Mg3Zn4Te7 (Cm)

Mg3Zn4Te7 was built from Cd3Zn4Te7 (Cm; itself made from ZnTe by substitution) by replacing Cd by Mg.

How was it computed?
The geometry is from HSE06 (our DFT code, 420 eV cutoff) under symmetry constraints. Single-point runs followed with r2SCAN+SOC (our DFT code). Values from r2SCAN (our DFT code) follow a separate relaxation.

Computing times, on virtual CPUs of a shared AMD EPYC server
Method | k-points | One run
HSE06 (our DFT code) | 3×3×1 | 56 s on 2 CPUs
r2SCAN (our DFT code) | 6×6×2 | 1.9 min on 2 CPUs
r2SCAN+SOC (our DFT code) | 6×6×2 | 2.1 min on 6 CPUs
M05-2X (VASP) | 3×3×1 | not given
One run is the wall time to compute the 14-atom cell from scratch, at fixed geometry with those k-points, plus any analysis of its bands, orbitals and charges, which differs between methods. Semilocal runs correct the energies, forces and stresses of HSE06 (our DFT code) for a coarse k-mesh, and a single run's time leaves them out.

The HSE06 k-mesh is coarse, which can put its gap about 0.1 eV off.

Where are the atoms?
The crystal is monoclinic (Cm). Its primitive cell in POSCAR format:
Mg3Zn4Te7
1.0
7.3638 -2.215 -0.009
7.3638 2.215 -0.009
-1.355 0 13.3085
Zn Mg Te
4 3 7
Direct
0.9268 0.9268 0.2122
0.2159 0.2159 0.3541
0.0693 0.0693 0.7886
0.358 0.358 0.9303
0.5019 0.5019 0.4958
0.7854 0.7854 0.6466
0.6426 0.6426 0.0714
0.3895 0.3895 0.3135
0.6845 0.6845 0.4578
0.9684 0.9684 0.6116
0.2459 0.2459 0.7601
0.5314 0.5314 0.889
0.8266 0.8266 0.0344
0.1039 0.1039 0.1846

What does the calculation predict?
Property | Method and value
Band gap (eV) | HSE06 gives 2.55, r2SCAN gives 2.20, r2SCAN+SOC gives 1.91
Formation energy (eV/atom) | HSE06 gives −0.789, r2SCAN gives −0.762
Volume per atom (Å³) | HSE06 gives 31.01, r2SCAN gives 30.75
Bulk modulus (GPa) | HSE06 gives 43, r2SCAN gives 44

In HSE06 the gap is direct. M05-2X typically makes a semiconductor's gap 2.1 eV too wide. The hybrid M05-2X in the program VASP disagrees on the band gap, giving 4.80 eV.

What is known of its stability?
At 0 K, PBEsol in our DFT code finds no imaginary vibration at the zone centre.